Relaxed structures: Cu2ClBr

In Cu2ClBr, one Cu atom in 16 was replaced by Zn or Ag. All runs used one cell of 32 atoms, in which the atoms and the lattice relaxed.

Cu2ClBr (P42cm), relaxed in PBE+D3(BJ) (GPAW):
{"group": "P4_2cm", "cell": {"a": 3.877, "c": 11.955}, "sites": [["Br", "2a", 0, 0, 0.4002], ["Cl", "2b", 0.5, 0.5, 0.1055], ["Cu", "4d", 0.2524, 0.2524, 0.7472]]}

Ag substituting for Cu in Cu2ClBr (P42cm), 1 in 16, relaxed in PBE+D3(BJ) (GPAW):
32
Lattice="0.0065 7.7981 0.0388 -7.7981 -0.0065 -0.0388 3.9622 3.9622 12.0209" pbc="T T T"
Br -3.874 3.917 1.174
Br 0.028 3.892 1.217
Br -3.899 7.82 1.217
Br 0.019 7.811 1.295
Cu -4.87 1.002 3.014
Cu -6.789 2.922 3.014
Cu -2.907 2.936 3.009
Cu -4.856 4.884 3.009
Cu -0.962 4.892 3.025
Cu -2.899 6.83 3.025
Cu -0.979 1.013 3.063
Cu -6.779 6.812 3.063
Cl -5.839 1.953 4.708
Cl -1.964 1.997 4.724
Cl -5.795 5.827 4.724
Cl -1.938 5.853 4.706
Br -0.102 7.689 7.094
Br 0.109 3.867 7.228
Br -3.814 3.978 7.19
Br -3.924 7.901 7.228
Cu -0.999 2.999 9.032
Cu -2.858 4.934 9.045
Cu -4.793 6.793 9.032
Cu -0.992 6.799 8.994
Ag 1.042 8.834 9.039
Cu -4.744 3.047 9.073
Cu 1.025 4.924 9.054
Cu -2.868 8.817 9.054
Cl -1.903 5.889 10.745
Cl 1.958 5.922 10.75
Cl -1.87 9.749 10.75
Cl 2.156 9.947 10.886
